Relaxed structures: KLi2SbSe4

In KLi2SbSe4, one Se atom in 16 was replaced by Br or Bi. All runs used one cell of 32 atoms, in which the atoms and the lattice relaxed.

KLi2SbSe4 (I-42m), relaxed in r2SCAN (VASP):
{"group": "I-42m", "cell": {"a": 7.053, "c": 8.84}, "sites": [["K", "2a", 0, 0, 0], ["Li", "4d", 0, 0.5, 0.25], ["Sb", "2b", 0, 0, 0.5], ["Se", "8i", 0.2038, 0.2038, 0.6627]]}

KLi2SbSe4 (I-42m), relaxed in PBEsol (VASP):
{"group": "I-42m", "cell": {"a": 7.013, "c": 8.661}, "sites": [["K", "2a", 0, 0, 0], ["Li", "4d", 0, 0.5, 0.25], ["Sb", "2b", 0, 0, 0.5], ["Se", "8i", 0.2055, 0.2055, 0.6668]]}

Br substituting for Se in KLi2SbSe4 (I-42m), 1 in 16, spin-polarized, relaxed in r2SCAN (VASP):
32
Lattice="7.0316 -7.0316 0 -7.099 -7.099 0.1264 0.1136 7.1452 -8.9978" pbc="T T T"
Sb 3.621 3.621 -8.986
Sb 3.618 -3.414 -8.932
Se 2.202 -1.921 -7.524
Se -1.921 2.202 -7.524
Se -2.051 -4.917 -7.409
Se -4.917 -2.051 -7.409
Li 0.098 -3.37 -6.872
Li -3.37 0.098 -6.872
Li 3.626 0.108 -6.675
Li 0.108 3.626 -6.675
Br 1.589 -5.443 -6.259
Se -1.393 -1.393 -5.94
Se 5.66 -1.371 -5.9
Se 1.491 1.491 -5.866
K 3.55 -3.482 -4.534
Sb 0.028 0.028 -4.469
K -3.478 -3.478 -4.38
Sb -0.038 -7.07 -4.242
Se 5.578 -5.612 -3.025
Se 1.419 -1.454 -3.025
Se 1.386 -8.569 -2.809
Se -1.538 -5.646 -2.809
Li -0.066 -10.641 -2.114
Li -3.609 -7.097 -2.114
Li 3.479 -7.085 -2.137
Li -0.054 -3.552 -2.137
Se 2.078 -4.954 -1.445
Se -2.098 -2.098 -1.396
Se -2.147 -9.179 -1.281
Se -4.996 -4.996 -1.317
K -0.005 -7.036 0.038
K -0.01 -0.01 -0.03

Br substituting for Se in KLi2SbSe4 (I-42m), 1 in 16, spin-polarized, relaxed in PBEsol (VASP):
32
Lattice="6.9953 -6.9953 0 -7.0569 -7.0569 0.1126 0.1033 7.0986 -8.7905" pbc="T T T"
Sb 3.599 3.599 -8.787
Sb 3.588 -3.408 -8.726
Se 2.167 -1.91 -7.31
Se -1.91 2.167 -7.31
Se -2.034 -4.906 -7.215
Se -4.906 -2.034 -7.215
Li 0.077 -3.354 -6.737
Li -3.354 0.077 -6.737
Li 3.604 0.098 -6.54
Li 0.098 3.604 -6.54
Br 1.582 -5.414 -6.125
Se -1.413 -1.413 -5.832
Se 5.632 -1.363 -5.821
Se 1.483 1.483 -5.778
K 3.544 -3.451 -4.431
Sb 0.019 0.019 -4.367
K -3.472 -3.472 -4.276
Sb -0.018 -7.013 -4.159
Se 5.53 -5.577 -2.918
Se 1.418 -1.466 -2.918
Se 1.396 -8.534 -2.709
Se -1.539 -5.599 -2.709
Li -0.074 -10.581 -2.084
Li -3.586 -7.07 -2.084
Li 3.469 -7.051 -2.08
Li -0.056 -3.526 -2.08
Se 2.06 -4.935 -1.457
Se -2.074 -2.074 -1.394
Se -2.109 -9.104 -1.302
Se -4.982 -4.982 -1.332
K 0.002 -6.993 0.039
K -0.016 -0.016 -0.024

Bi substituting for Se in KLi2SbSe4 (I-42m), 1 in 16, spin-polarized, relaxed in r2SCAN (VASP):
32
Lattice="6.9001 -6.9001 0 -7.0939 -7.0939 -0.0343 0.0748 6.9749 -9.1681" pbc="T T T"
Sb 3.405 -3.495 -9.15
Sb -3.668 -3.668 -8.785
Li -0.458 -2.88 -7.84
Li -2.88 -0.458 -7.84
Se 2.039 -2.014 -7.685
Se -2.014 2.039 -7.685
Se -1.639 -5.227 -7.549
Se -5.227 -1.639 -7.549
Bi 0.962 -5.938 -6.744
Li 3.706 -0.041 -6.661
Li -0.041 3.706 -6.661
Se 1.507 1.507 -6.127
Se -1.418 -1.418 -5.945
Se 5.26 -1.64 -5.378
K 3.12 -3.781 -4.8
K -3.532 -3.532 -4.577
Sb 0.077 0.077 -4.631
Sb -0.233 -7.133 -4.379
Se 5.465 -5.44 -3.188
Se 1.46 -1.435 -3.188
Se 1.314 -8.453 -2.922
Se -1.553 -5.586 -2.922
Li 3.377 -6.931 -2.361
Li -0.03 -3.523 -2.361
Li -0.264 -10.434 -2.194
Li -3.534 -7.164 -2.194
Se 2.254 -4.646 -1.623
Se -2.234 -2.234 -1.607
Se -5.077 -5.077 -1.264
Se -2.096 -8.996 -0.725
K -0.181 -0.181 -0.555
K 0.228 -6.672 -0.149

Bi substituting for Se in KLi2SbSe4 (I-42m), 1 in 16, spin-polarized, relaxed in PBEsol (VASP):
32
Lattice="6.8577 -6.8577 0 -7.0375 -7.0375 -0.1869 -0.0313 6.8264 -8.9039" pbc="T T T"
Sb 3.298 -3.559 -8.896
Sb -3.741 -3.741 -8.638
Li -0.51 -2.923 -7.736
Li -2.923 -0.51 -7.736
Se -1.709 -5.266 -7.478
Se 1.943 -2.032 -7.454
Se -5.266 -1.709 -7.478
Se -2.032 1.943 -7.454
Bi 0.958 -5.899 -6.926
Li 3.612 -0.103 -6.418
Li -0.103 3.612 -6.418
Se 1.471 1.471 -6.07
Se -1.455 -1.455 -5.854
Se 5.184 -1.674 -5.19
K 3.036 -3.822 -4.755
K -3.568 -3.568 -4.613
Sb 0.044 0.044 -4.524
Sb -0.212 -7.069 -4.427
Se 5.356 -5.426 -3.088
Se 1.431 -1.502 -3.088
Se 1.294 -8.438 -2.924
Se -1.58 -5.564 -2.924
Li 3.306 -6.93 -2.375
Li -0.072 -3.552 -2.375
Li -0.334 -10.369 -2.261
Li -3.511 -7.191 -2.261
Se -2.298 -2.298 -1.776
Se 2.275 -4.583 -1.643
Se -5.132 -5.132 -1.078
Se -2.055 -8.913 -0.833
K -0.333 -0.333 -0.529
K 0.247 -6.611 -0.235
